Relaxed structures: NaBa3Ru2O9

One point defect at a time was put into NaBa3Ru2O9: Na-on-Ba antisite (site 1 of 2); Na interstitial; C interstitial. The perfect cell has 30 atoms. Its lattice was held, and the atoms relaxed.

NaBa3Ru2O9 (P-3m1), relaxed in r2SCAN+SOC:
{"group": "P-3m1", "cell": {"a": 5.743, "c": 7.104}, "sites": [["Ba", "1b", 0, 0, 0.5], ["Ba", "2d", "1/3", "2/3", 0.1566], ["Na", "1a", 0, 0, 0], ["O", "3f", 0, 0.5, 0.5], ["O", "6i", 0.1797, 0.3593, 0.81], ["Ru", "2d", "1/3", "2/3", 0.6589]]}

A neutral Na-on-Ba antisite (site 1 of 2) in NaBa3Ru2O9 (P-3m1), 30-atom cell, relaxed in r2SCAN:
{"group": "P-3m1", "cell": {"a": 5.743, "c": 14.202}, "sites": [["Ba", "1b", 0, 0, 0.5], ["Ba", "2d", "1/3", "2/3", 0.3261], ["Ba", "2d", "1/3", "2/3", 0.8344], ["Na", "1a", 0, 0, 0], ["Na", "2c", 0, 0, 0.2458], ["O", "3e", 0, 0.5, 0], ["O", "3f", 0, 0.5, 0.5], ["O", "6i", 0.1796, 0.3592, 0.6552], ["O", "6i", 0.1812, 0.3624, 0.1533], ["Ru", "2d", "1/3", "2/3", 0.0778], ["Ru", "2d", "1/3", "2/3", 0.5801]]}

A neutral Na-on-Ba antisite (site 1 of 2) in NaBa3Ru2O9 (P-3m1), 30-atom cell, relaxed in PBEsol:
{"group": "P-3m1", "cell": {"a": 5.702, "c": 14.107}, "sites": [["Ba", "1b", 0, 0, 0.5], ["Ba", "2d", "1/3", "2/3", 0.3249], ["Ba", "2d", "1/3", "2/3", 0.8338], ["Na", "1a", 0, 0, 0], ["Na", "2c", 0, 0, 0.2462], ["O", "3e", 0, 0.5, 0], ["O", "3f", 0, 0.5, 0.5], ["O", "6i", 0.179, 0.358, 0.6552], ["O", "6i", 0.1808, 0.3615, 0.1541], ["Ru", "2d", "1/3", "2/3", 0.0775], ["Ru", "2d", "1/3", "2/3", 0.5794]]}

A neutral Na-on-Ba antisite (site 1 of 2) in NaBa3Ru2O9 (P-3m1), 30-atom cell, relaxed in r2SCAN+SOC:
{"group": "P-3m1", "cell": {"a": 5.743, "c": 14.208}, "sites": [["Ba", "1b", 0, 0, 0.5], ["Ba", "2d", "1/3", "2/3", 0.3263], ["Ba", "2d", "1/3", "2/3", 0.8346], ["Na", "1a", 0, 0, 0], ["Na", "2c", 0, 0, 0.2458], ["O", "3e", 0, 0.5, 0], ["O", "3f", 0, 0.5, 0.5], ["O", "6i", 0.1796, 0.3591, 0.6552], ["O", "6i", 0.1812, 0.3624, 0.1533], ["Ru", "2d", "1/3", "2/3", 0.0779], ["Ru", "2d", "1/3", "2/3", 0.5803]]}

A neutral Na interstitial in NaBa3Ru2O9 (P-3m1), 30-atom cell, relaxed in r2SCAN:
{"group": "C2/m", "cell": {"a": 9.947, "b": 5.743, "c": 14.202, "beta": 90.0}, "sites": [["Ba", "4i", 0.0181, 0, 0.2578], ["Ba", "4i", 0.1634, 0.5, 0.5762], ["Ba", "4i", 0.2203, 0.5, 0.103], ["Na", "2a", 0, 0, 0], ["Na", "2b", 0, 0.5, 0], ["Na", "2c", 0, 0, 0.5], ["O", "4i", 0.009, 0.5, 0.2596], ["O", "4i", 0.1724, 0, 0.5926], ["O", "4i", 0.2063, 0, 0.0929], ["O", "8j", 0.0643, 0.2608, 0.8935], ["O", "8j", 0.0979, 0.268, 0.4109], ["O", "8j", 0.2404, 0.2509, 0.7451], ["Ru", "4i", 0.1486, 0.5, 0.8214], ["Ru", "4i", 0.1735, 0.5, 0.3354]]}

A neutral Na interstitial in NaBa3Ru2O9 (P-3m1), 30-atom cell, relaxed in PBEsol:
31
Lattice="5.7022 0 0 -2.8511 4.9383 0 0 0 14.1065" pbc="T T T"
Ba 0.019 3.254 1.023
O 4.137 0.806 1.197
O 2.809 3.106 1.197
O 1.501 0.818 1.277
Ru 2.837 1.589 2.281
O 4.258 2.409 3.32
O 1.398 2.413 3.417
Ba 2.738 4.824 3.356
O -0.02 4.869 3.417
Ru -0.108 3.181 4.477
Ba 2.42 1.348 5.547
O -0.162 1.562 5.479
O -1.536 3.943 5.479
O 1.114 3.886 5.728
Na -1.379 2.447 7.01
Na -2.806 4.915 7.01
O 1.829 1.007 8.293
O 4.479 0.95 8.541
O 3.105 3.331 8.541
Ba 0.523 3.545 8.474
Ru 3.052 1.713 9.543
O 2.963 0.025 10.603
O 1.545 2.48 10.603
Ba 0.205 0.069 10.664
O -1.315 2.484 10.7
Ru 0.106 3.304 11.739
O 1.442 4.075 12.744
O 0.134 1.787 12.823
O -1.194 4.088 12.823
Ba 2.924 1.639 12.998
Na -2.805 4.916 14.063

A neutral Na interstitial in NaBa3Ru2O9 (P-3m1), 30-atom cell, relaxed in r2SCAN+SOC:
{"group": "C2/m", "cell": {"a": 9.947, "b": 5.743, "c": 14.208, "beta": 90.0}, "sites": [["Ba", "4i", 0.0182, 0, 0.7578], ["Ba", "4i", 0.1633, 0.5, 0.0763], ["Ba", "4i", 0.2203, 0.5, 0.6031], ["Na", "2a", 0, 0, 0], ["Na", "2c", 0, 0, 0.5], ["Na", "2d", 0, 0.5, 0.5], ["O", "4i", 0.009, 0.5, 0.7596], ["O", "4i", 0.1722, 0, 0.0926], ["O", "4i", 0.2064, 0, 0.5928], ["O", "8j", 0.0642, 0.2607, 0.3935], ["O", "8j", 0.098, 0.268, 0.9109], ["O", "8j", 0.2404, 0.2509, 0.2451], ["Ru", "4i", 0.1486, 0.5, 0.3215], ["Ru", "4i", 0.1736, 0.5, 0.8354]]}

A neutral C interstitial in NaBa3Ru2O9 (P-3m1), 30-atom cell, relaxed in r2SCAN:
31
Lattice="5.7427 0 0 -2.8713 4.9733 0 0 0 14.2021" pbc="T T T"
Ba 0.027 3.318 0.868
O 4.268 0.863 1.229
O 2.892 3.245 1.229
O 1.641 0.934 1.252
Ru 2.997 1.717 2.305
O -1.226 2.595 3.238
Ba 0.138 0.066 3.265
O 2.834 0.233 3.594
O 1.631 2.318 3.594
Ru 0.367 3.514 4.145
O 1.589 4.22 5.464
C -0.557 2.981 5.681
O -0.254 1.857 6.141
O -1.379 3.806 6.141
Ba 2.669 1.528 6.213
Na 2.713 4.869 7.223
O 1.43 0.813 8.469
O 4.072 0.806 8.478
O 2.746 3.104 8.478
Ba -0.088 3.252 8.566
Ru 2.774 1.589 9.583
O 1.387 2.436 10.692
O 4.251 2.442 10.683
O -0.058 4.937 10.692
Ba 2.82 4.93 10.702
Ru -0.014 3.294 11.789
O 1.333 4.072 12.843
O -0.008 1.767 12.859
O -1.334 4.063 12.859
Ba 2.889 1.655 13.065
Na 0.039 0.009 14.125

A neutral C interstitial in NaBa3Ru2O9 (P-3m1), 30-atom cell, relaxed in PBEsol:
31
Lattice="5.7022 0 0 -2.8511 4.9383 0 0 0 14.1065" pbc="T T T"
Ba 0.027 3.295 0.847
O 1.628 0.927 1.238
O 4.241 0.852 1.217
O 2.87 3.228 1.217
Ru 2.983 1.709 2.295
Ba 0.146 0.072 3.228
O -1.202 2.586 3.206
O 2.813 0.25 3.577
O 1.634 2.291 3.577
Ru 0.366 3.491 4.099
O 1.585 4.194 5.41
C -0.543 2.966 5.647
O -0.238 1.84 6.114
O -1.365 3.792 6.114
Ba 2.654 1.519 6.186
Na 2.688 4.831 7.171
O 1.413 0.803 8.414
O 4.042 0.795 8.418
O 2.721 3.084 8.418
Ba -0.094 3.225 8.514
Ru 2.75 1.575 9.527
O 1.371 2.415 10.622
O 4.214 2.42 10.612
O -0.063 4.898 10.622
Ba 2.793 4.892 10.632
Ru -0.022 3.267 11.702
O -0.015 1.746 12.776
O -1.336 4.032 12.776
O 1.323 4.043 12.757
Ba 2.865 1.641 12.985
Na 0.038 0.009 14.029

A neutral C interstitial in NaBa3Ru2O9 (P-3m1), 30-atom cell, relaxed in r2SCAN+SOC:
31
Lattice="5.743 0 0 -2.8715 4.9736 0 0 0 14.2081" pbc="T T T"
Ba 0.026 3.318 0.869
O 4.267 0.862 1.229
O 2.891 3.245 1.229
O 1.639 0.933 1.252
Ru 2.997 1.717 2.303
O -1.226 2.595 3.24
Ba 0.138 0.066 3.267
O 2.835 0.233 3.595
O 1.631 2.319 3.595
Ru 0.367 3.515 4.148
O 1.591 4.221 5.465
C -0.556 2.982 5.685
O -0.252 1.858 6.145
O -1.377 3.807 6.145
Ba 2.67 1.529 6.215
Na 2.714 4.87 7.226
O 1.431 0.813 8.473
O 4.074 0.807 8.481
O 2.747 3.105 8.481
Ba -0.086 3.253 8.571
Ru 2.776 1.59 9.586
O 1.386 2.436 10.697
O 4.251 2.441 10.687
O -0.058 4.937 10.697
Ba 2.82 4.931 10.706
Ru -0.016 3.293 11.795
O 1.331 4.071 12.847
O -0.01 1.766 12.864
O -1.336 4.062 12.864
Ba 2.886 1.653 13.069
Na 0.037 0.008 14.131
